PtMoSe4 (P3m1)

This crystal was derived from SnMoS4 (P3m1; itself made from SnS2 by substitution) by replacing S by Se, then replacing Sn by Pt.

How was it computed?
VASP relaxed the cell in rev-vdW-DF2, with PBE PAW potentials (Se, Mo_sv, Pt), a 450 eV cutoff, Gaussian smearing of 0.1 eV.

Computing times, on virtual CPUs of a shared server
Method | k-points | One run
rev-vdW-DF2 (VASP) | 12×12×3 | 2.1 min on 1 CPU
MS2 (VASP) | 12×12×3 | 4.6 min on 1 CPU
One run is the wall time to compute the 6-atom cell from scratch, at fixed geometry with those k-points, plus any analysis of its bands, orbitals and charges, which differs between methods.

A machine-learned potential finds that this structure, once disturbed, distorts and gains at least 79 meV per atom. The density of states is a broadened average over interpolated bands, and can be 20% or more from the value at the Fermi level itself. The orbitals' densities at the program's own Fermi level add up to more than the rev-vdW-DF2 density of states. Two such values in three are over 10% too low, and some by half.

Where are the atoms?
data_PtMoSe4
_symmetry_space_group_name_H-M 'P3m1'
_symmetry_Int_Tables_number 156
_cell_length_a 3.55
_cell_length_b 3.55
_cell_length_c 11.79
_cell_angle_alpha 90
_cell_angle_beta 90
_cell_angle_gamma 120
loop_
_atom_site_label
_atom_site_fract_x
_atom_site_fract_y
_atom_site_fract_z
Se1 0.6667 0.3333 0.7598
Se2 0.3333 0.6667 0.2456
Se3 0 0 0.003
Se4 0 0 0.4914
Mo1 0.3333 0.6667 0.6256
Pt1 0.6667 0.3333 0.1247

What does the calculation predict?
Method | Formation energy (eV/atom) | Volume per atom (Å³) | Density of states at E_F (states/eV per atom)
rev-vdW-DF2 | −0.336 | 21.45 | 0.23

It has no band gap in rev-vdW-DF2, and the states at the Fermi level are mainly Mo d and Se p.